Monoclinic Co2PdPtNi4 from first principles

This crystal was modelled from CoPtNi2 (P2/m; itself made from Ni by substitution) by making a 1 + 1 superlattice of Pt and Pd (100) planes ({0001} on the underlying hexagonal axes).

VASP relaxed the cell in PBEsol, with PBE PAW potentials (Co, Ni, Pd, Pt), a 450 eV cutoff, Gaussian smearing of 0.1 eV. A copy was also relaxed with the machine-learned potential PET-OMat-S.

Computing times, on virtual CPUs of a shared server
Method | k-points | One run
PBEsol (VASP) | 16×9×5 | 3 min on 12 CPUs
PET-OMat-S | n/a | under 1 s on 1 CPU
One run is the wall time to compute the 8-atom cell from scratch, at fixed geometry with those k-points, plus any analysis of its bands, orbitals and charges, which differs between methods.

The density of states is a broadened average over interpolated bands, and can be 20% or more from the value at the Fermi level itself. The spins were started parallel, and another order may lie lower.

Property | PBEsol | PET-OMat-S
Formation energy (eV/atom) | 0.027 | 0.017
Spin moment per atom (μB) | 0.85 | n/a
Volume per atom (Å³) | 11.68 | 12.14
Bulk modulus (GPa) | n/a | 178
Density of states within 0.4 eV of E_F (states/eV per atom) | 1.34 | n/a

It has no band gap in PBEsol, and the states at the Fermi level are mainly Ni d and Co d.

At 0 K, PET-OMat-S finds no imaginary vibration in a supercell of 64 atoms. In PBEsol it is unstable against its elements.

The crystal is monoclinic (P2/m). Its primitive cell in POSCAR format:
Co2PdPtNi4
1.0
0 -2.5783 0
-4.3873 0 -0.0071
1.5236 0 -8.2576
Co Ni Pd Pt
2 4 1 1
Direct
0 0.25 0.75
0 0.75 0.25
0 0.0004 0
0 0.4996 0.5
0.5 0.4987 0.9988
0.5 0.0013 0.5012
0.5 0.75 0.75
0.5 0.25 0.25